Tetragonal NaCdPSe4 from first principles

This crystal was built from NaCdPS4 (I-4) by replacing S by Se.

How was it computed?
The geometry is from r2SCAN (our DFT code, 500 eV cutoff) under symmetry constraints. Single-point runs followed with the hybrid HSE06 (VASP). Values from PBEsol (our DFT code) follow a separate relaxation.

Computing times, on virtual CPUs of a shared AMD EPYC server
Method | k-points | One run
r2SCAN (our DFT code) | 6×6×6 | 79 s on 1 CPU
PBEsol (our DFT code) | 6×6×6 | 46 s on 1 CPU
mBJ (VASP) | 6×6×6 | not given
HSE06 (VASP) | 3×3×3 | not given
DSH (VASP) | 3×3×3 | not given
HSE06+BSE (VASP) | 5×5×5 | not given
One run is the wall time to compute the 7-atom cell from scratch, at fixed geometry with those k-points, plus any analysis of its bands, orbitals and charges, which differs between methods. One run of DSH (VASP) leaves out the run for its permittivity. The time of a method with +BSE in its name includes its semilocal bands and screening, but not the run whose gap it borrows.

The formation energy's elemental references include orthorhombic P.

Where are the atoms?
data_NaCdPSe4
_symmetry_space_group_name_H-M 'I-4'
_symmetry_Int_Tables_number 82
_cell_length_a 6.721
_cell_length_b 6.721
_cell_length_c 9.488
_cell_angle_alpha 90
_cell_angle_beta 90
_cell_angle_gamma 90
loop_
_atom_site_label
_atom_site_fract_x
_atom_site_fract_y
_atom_site_fract_z
Na1 0 0 0
P1 0.5 0 0.25
Se1 0.307 0.2165 0.1391
Cd1 0 0 0.5

Na has 4 Se at 2.85 Å; Cd has 4 Se at 2.66 Å; P has 4 Se at 2.22 Å.

What does the calculation predict?
Property | Method and value
Band gap (eV) | r2SCAN gives 2.37, HSE06 gives 2.97, PBEsol gives 1.90
Formation energy (eV/atom) | r2SCAN gives −0.568, PBEsol gives −0.414
Volume per atom (Å³) | r2SCAN gives 30.62, PBEsol gives 29.84
Harmonic-mean electron mass (m_e) | PBEsol gives 0.358
Harmonic-mean hole mass (m_e) | r2SCAN gives 1.35, PBEsol gives 1.26
Long-wavelength refractive index | r2SCAN gives 2.16, PBEsol gives 2.30

In r2SCAN the gap is indirect; the valence edge is mainly Se p; the conduction edge is mainly Se p and P s. mBJ in the program VASP disagrees on the harmonic-mean electron mass, giving 2.484 m_e. The hybrid DSH in the program VASP disagrees on the band gap, giving 3.74 eV. Excitons were added by the Bethe-Salpeter equation (HSE06+BSE, in VASP), on r2SCAN bands moved rigidly to the gap of HSE06. In tests, such excitons' binding energies lay 10 to 90% above those of published calculations. The ions are held still. In a polar crystal their screening weakens the real binding, at times severalfold if it is well under 1 eV. In HSE06+BSE, the lowest direct exciton's binding energy is 0.89 eV. The binding energy counts from the smallest direct gap, and that exciton is dark or weak.

What is known of its stability?
At 0 K, r2SCAN finds a vibration that is very soft or unstable.